Relaxed structures: Sc3InGaN5

One point defect at a time was put into Sc3InGaN5: N vacancy (next to 1 Ga and 5 Sc); Sc vacancy (site 3 of 3); N interstitial. The perfect cell has 30 atoms. Its lattice was held, and the atoms relaxed.

Sc3InGaN5 (Cm), relaxed in PBEsol (VASP):
{"group": "Cm", "cell": {"a": 10.481, "b": 3.16, "c": 7.689, "beta": 118.84}, "sites": [["Ga", "2a", 0.496, 0.5, 0.993], ["In", "2a", 0.2996, 0.5, 0.2014], ["N", "2a", 0.0052, 0, 0.5091], ["N", "2a", 0.0944, 0.5, 0.9], ["N", "2a", 0.1963, 0, 0.3026], ["N", "2a", 0.2989, 0.5, 0.7003], ["N", "2a", 0.4082, 0, 0.0901], ["Sc", "2a", 0.0997, 0.5, 0.3962], ["Sc", "2a", 0.201, 0, 0.8028], ["Sc", "2a", 0.4007, 0, 0.6045]]}

A neutral N vacancy (next to 1 Ga and 5 Sc) in Sc3InGaN5 (Cm), 30-atom cell, relaxed in PBEsol (VASP):
29
Lattice="5.2405 -4.7404 0.0397 5.2405 4.7404 0.0397 -3.7602 0 6.7068" pbc="T T T"
Ga 5.277 -1.587 0.134
Ga 0.062 0 0.133
Ga 5.277 1.587 0.134
N 3.873 -3.128 0.706
N 3.868 0 0.687
N 3.873 3.128 0.706
Sc 2.429 -1.64 1.297
Sc 2.429 1.64 1.297
Sc 7.629 0 1.419
N 6.215 -1.595 2.05
N 6.215 1.595 2.05
Sc 4.738 -3.102 2.723
Sc 4.778 0 2.691
Sc 4.738 3.102 2.723
N 3.305 -1.566 3.313
N 3.305 1.566 3.313
N 8.571 0 3.358
Sc 1.918 -3.154 4.061
Sc 1.918 3.154 4.061
Sc 1.988 0 4.201
N 0.537 -1.561 4.637
N 0.537 1.561 4.637
N 5.794 0 4.766
In 4.365 -1.582 5.409
In -0.908 0 5.352
In 4.365 1.582 5.409
N 2.795 -3.129 6.139
N 2.795 3.129 6.139
N 2.784 0 6.161

A neutral Sc vacancy (site 3 of 3) in Sc3InGaN5 (Cm), 30-atom cell, spin-polarized, relaxed in PBEsol (VASP):
29
Lattice="5.2405 -4.7404 0.0397 5.2405 4.7404 0.0397 -3.7602 0 6.7068" pbc="T T T"
Ga 10.445 0 0.098
N 3.855 -3.161 0.699
N 3.865 0 0.73
N 3.855 3.161 0.699
Sc 2.413 -1.569 1.377
Sc 7.64 0 1.434
Sc 2.413 1.569 1.377
N 0.919 0 1.825
N 6.26 -1.591 2.13
N 6.26 1.591 2.13
Sc 4.874 -3.189 2.723
Sc 4.766 0 2.74
Sc 4.874 3.189 2.723
N 3.442 -1.678 3.276
N 3.442 1.678 3.276
N 8.614 0 3.389
Sc 1.962 -3.097 4.084
Sc 1.962 3.097 4.084
N 0.501 -1.663 4.788
N 5.806 0 4.779
N 0.501 1.663 4.788
In -0.846 0 5.347
In 4.229 -1.526 5.388
In 4.229 1.526 5.388
N 2.792 -3.135 6.134
N 2.792 3.135 6.134
N 2.759 0 6.281
Ga 1.432 -1.566 6.661
Ga 1.432 1.566 6.661

A neutral N interstitial in Sc3InGaN5 (Cm), 30-atom cell, spin-polarized, relaxed in PBEsol (VASP):
31
Lattice="5.2405 -4.7404 0.0397 5.2405 4.7404 0.0397 -3.7602 0 6.7068" pbc="T T T"
Ga 5.257 -1.766 0.2
Ga 5.257 1.765 0.2
N 3.934 -3.172 0.665
N 3.934 3.17 0.665
N 3.698 -0.001 0.795
Sc 2.415 -1.563 1.322
Sc 2.415 1.562 1.322
Sc 7.699 -0.001 1.389
N 6.256 -1.579 2.034
N 0.996 -0.001 2.011
N 6.256 1.578 2.034
Sc 4.832 -3.178 2.678
Sc 4.803 -0.001 2.651
Sc 4.832 3.177 2.678
N 3.387 -1.606 3.273
N 8.62 -0.001 3.317
N 3.387 1.604 3.273
Sc 1.984 -3.157 4.028
Sc 1.957 -0.001 3.985
Sc 1.984 3.155 4.028
N 0.616 -1.553 4.592
N 0.616 1.552 4.592
N 5.907 -0.001 4.69
In 4.479 -1.687 5.303
In 4.479 1.686 5.303
In -0.815 -0.001 5.39
N 3.359 -0.001 5.86
N 2.817 -3.15 6.104
N 2.817 3.149 6.104
N 2.155 -0.001 6.387
Ga -3.716 -0.001 6.641
